Relaxed structures: CoPdTe4

One point defect at a time was put into CoPdTe4: Co vacancy; Pd vacancy. The perfect cell has 24 atoms. Its lattice was held, and the atoms relaxed.

A neutral Co vacancy in CoPdTe4 (P2/m), 24-atom cell, relaxed in LDA:
{"group": "C2/m", "cell": {"a": 10.268, "b": 15.358, "c": 8.434, "beta": 126.56}, "sites": [["Co", "2b", 0, 0.5, 0], ["Co", "4g", 0, 0.2533, 0], ["Pd", "8j", 0.2483, 0.1243, 0.5], ["Te", "4i", 0.026, 0.5, 0.3127], ["Te", "4i", 0.0296, 0, 0.3512], ["Te", "8j", 0.026, 0.2541, 0.3152], ["Te", "8j", 0.1987, 0.3755, 0.1488], ["Te", "8j", 0.2013, 0.1306, 0.1516]]}

A neutral Pd vacancy in CoPdTe4 (P2/m), 24-atom cell, relaxed in LDA:
{"group": "C2/m", "cell": {"a": 10.268, "b": 15.358, "c": 8.434, "beta": 126.56}, "sites": [["Co", "8j", 0.2463, 0.1243, 0.9996], ["Pd", "2d", 0, 0.5, 0.5], ["Pd", "4h", 0, 0.2447, 0.5], ["Te", "4i", 0.0472, 0, 0.8674], ["Te", "4i", 0.0532, 0.5, 0.8515], ["Te", "8j", 0.05, 0.2516, 0.8519], ["Te", "8j", 0.2152, 0.1176, 0.6846], ["Te", "8j", 0.2166, 0.3719, 0.6797]]}
